Monoclinic Zr4Sb5P3 from first principles

Zr4Sb5P3 was built from Zr4As5P3 (Pm; itself made from ZrAs2 by substitution) by replacing As by Sb.

Structure relaxed by LDA in the program VASP. Relaxed separately: the machine-learned potential PET-OMat-S.

Computing times, on virtual CPUs of a shared server
Method | k-points | One run
LDA (VASP) | 5×10×4 | 4.5 min on 2 CPUs
PET-OMat-S | n/a | under 1 s on 1 CPU
One run is the wall time to compute the 12-atom cell from scratch, at fixed geometry with those k-points, plus any analysis of its bands, orbitals and charges, which differs between methods.

The density of states is a broadened average over interpolated bands, and can be 20% or more from the value at the Fermi level itself. The formation energy's elemental references include orthorhombic P.

The crystal is monoclinic (Pm). Its primitive cell in extended XYZ format, in Å:
12
Lattice="0 6.9805 0.1266 3.7227 0 0 0 -0.2196 -9.5954" pbc="T T T"
P 1.861 0.892 -5.195
P 0 2.825 -6.162
P 0 6.381 -7.72
Sb 1.861 4.293 -9.043
Sb 0 2.485 -0.35
Sb 0 6.071 -4.386
Sb 1.861 3.916 -3.412
Sb 1.861 0.42 -1.51
Zr 1.861 4.965 -6.304
Zr 0 1.726 -3.416
Zr 1.861 1.399 -7.741
Zr 0 5.192 -1.574

Property | LDA | PET-OMat-S
Formation energy (eV/atom) | −0.687 | −0.586
Volume per atom (Å³) | 20.77 | 22.00
Bulk modulus (GPa) | n/a | 76
Density of states within 0.4 eV of E_F (states/eV per atom) | 0.28 | n/a

It has no band gap in LDA.

At 0 K, PET-OMat-S finds no imaginary vibration in a supercell of 24 atoms.